Relaxed structures: Ta2MoS4Se2

In Ta2MoS4Se2, every Mo atom was replaced by Sn or Re. Each began in the structure of Ta2MoS4Se2, and the atoms and the lattice relaxed within its symmetry.

Ta2MoS4Se2 (P3m1), unstable to distortion according to a learned potential, relaxed in rev-vdW-DF2 (VASP):
{"group": "P3m1", "cell": {"a": 3.312, "c": 19.212}, "sites": [["Mo", "1a", 0, 0, 0.6484], ["S", "1a", 0, 0, 0.2392], ["S", "1a", 0, 0, 0.4028], ["S", "1b", "1/3", "2/3", 0.0843], ["S", "1b", "1/3", "2/3", 0.9207], ["Se", "1b", "1/3", "2/3", 0.5613], ["Se", "1b", "1/3", "2/3", 0.7354], ["Ta", "1a", 0, 0, 0.0026], ["Ta", "1b", "1/3", "2/3", 0.3208]]}

Ta2MoS4Se2 (P3m1), unstable to distortion according to a learned potential, relaxed in vdW-DF3-opt2 (Quantum ESPRESSO):
{"group": "P3m1", "cell": {"a": 3.309, "c": 19.177}, "sites": [["Mo", "1a", 0, 0, 0.6483], ["S", "1a", 0, 0, 0.239], ["S", "1a", 0, 0, 0.4027], ["S", "1b", "1/3", "2/3", 0.0846], ["S", "1b", "1/3", "2/3", 0.9209], ["Se", "1b", "1/3", "2/3", 0.5612], ["Se", "1b", "1/3", "2/3", 0.7353], ["Ta", "1a", 0, 0, 0.0028], ["Ta", "1b", "1/3", "2/3", 0.3207]]}

Ta2MoS4Se2 (P3m1), unstable to distortion according to a learned potential, relaxed in BEEF-vdW (VASP):
{"group": "P3m1", "cell": {"a": 3.339, "c": 20.408}, "sites": [["Mo", "1a", 0, 0, 0.6512], ["S", "1a", 0, 0, 0.2442], ["S", "1a", 0, 0, 0.3978], ["S", "1b", "1/3", "2/3", 0.0765], ["S", "1b", "1/3", "2/3", 0.9228], ["Se", "1b", "1/3", "2/3", 0.5691], ["Se", "1b", "1/3", "2/3", 0.7333], ["Ta", "1a", 0, 0, 0.9997], ["Ta", "1b", "1/3", "2/3", 0.3209]]}

Ta2SnS4Se2 (P3m1), unstable to distortion according to a learned potential, relaxed in rev-vdW-DF2 (VASP):
{"group": "P3m1", "cell": {"a": 3.391, "c": 19.455}, "sites": [["S", "1a", 0, 0, 0.2366], ["S", "1a", 0, 0, 0.3954], ["S", "1b", "1/3", "2/3", 0.0836], ["S", "1b", "1/3", "2/3", 0.9249], ["Se", "1b", "1/3", "2/3", 0.5505], ["Se", "1b", "1/3", "2/3", 0.7528], ["Sn", "1a", 0, 0, 0.6514], ["Ta", "1a", 0, 0, 0.0045], ["Ta", "1b", "1/3", "2/3", 0.3159]]}

Ta2SnS4Se2 (P3m1), unstable to distortion according to a learned potential, relaxed in BEEF-vdW (VASP):
{"group": "P3m1", "cell": {"a": 3.438, "c": 20.659}, "sites": [["S", "1a", 0, 0, 0.2427], ["S", "1a", 0, 0, 0.3915], ["S", "1b", "1/3", "2/3", 0.0764], ["S", "1b", "1/3", "2/3", 0.9276], ["Se", "1b", "1/3", "2/3", 0.5599], ["Se", "1b", "1/3", "2/3", 0.7457], ["Sn", "1a", 0, 0, 0.6527], ["Ta", "1a", 0, 0, 0.0022], ["Ta", "1b", "1/3", "2/3", 0.3169]]}

Ta2ReS4Se2 (P3m1), spin-polarized, unstable to distortion according to a learned potential, relaxed in rev-vdW-DF2 (VASP):
{"group": "P3m1", "cell": {"a": 3.331, "c": 18.774}, "sites": [["Re", "1a", 0, 0, 0.6465], ["S", "1a", 0, 0, 0.2421], ["S", "1a", 0, 0, 0.4084], ["S", "1b", "1/3", "2/3", 0.0836], ["S", "1b", "1/3", "2/3", 0.9172], ["Se", "1b", "1/3", "2/3", 0.5592], ["Se", "1b", "1/3", "2/3", 0.7331], ["Ta", "1a", 0, 0, 0.0008], ["Ta", "1b", "1/3", "2/3", 0.3246]]}
